Relaxed structures: Fe2Co

Films of Fe2Co with (100) faces were cut to different thicknesses. Each has the bulk's composition, and bare surfaces. The in-plane lattice was held at the bulk's, and all atoms relaxed.

The (100) surface of Fe2Co (Fmmm), 4.3 Å film, spin-polarized, relaxed in PBE (VASP):
9
Lattice="6.3552 0 0 -1.283 3.829 0 0 0 15.8337" pbc="T T F"
Fe 1.85 0.62 6.538
Fe 3.222 3.209 6.538
Co -0.642 1.915 6.613
Co 0 0 7.917
Fe 3.794 1.271 7.917
Fe 1.279 2.558 7.917
Co -0.642 1.915 9.221
Fe 1.85 0.62 9.296
Fe 3.222 3.209 9.296

The (100) surface of Fe2Co (Fmmm), 5.7 Å film, spin-polarized, relaxed in PBE (VASP):
12
Lattice="6.3552 0 0 -1.283 3.829 0 0 0 17.2505" pbc="T T F"
Fe 1.84 0.617 6.532
Fe 3.232 3.212 6.532
Co -0.642 1.915 6.651
Co 0 0 7.866
Fe 3.791 1.27 7.878
Fe 1.281 2.559 7.878
Fe 1.922 0.644 9.373
Co -0.642 1.915 9.384
Fe 3.15 3.185 9.373
Co 0 0 10.6
Fe 3.873 1.298 10.718
Fe 1.199 2.531 10.718

The (100) surface of Fe2Co (Fmmm), 7.1 Å film, spin-polarized, relaxed in PBE (VASP):
15
Lattice="6.3552 0 0 -1.283 3.829 0 0 0 18.6674" pbc="T T F"
Fe 1.83 0.613 6.532
Fe 3.242 3.216 6.532
Co -0.642 1.915 6.636
Co 0 0 7.904
Fe 3.802 1.274 7.898
Fe 1.27 2.555 7.898
Fe 1.893 0.634 9.334
Co -0.642 1.915 9.334
Fe 3.179 3.195 9.334
Co 0 0 10.764
Fe 3.802 1.274 10.77
Fe 1.27 2.555 10.77
Co -0.642 1.915 12.031
Fe 1.83 0.613 12.135
Fe 3.242 3.216 12.135
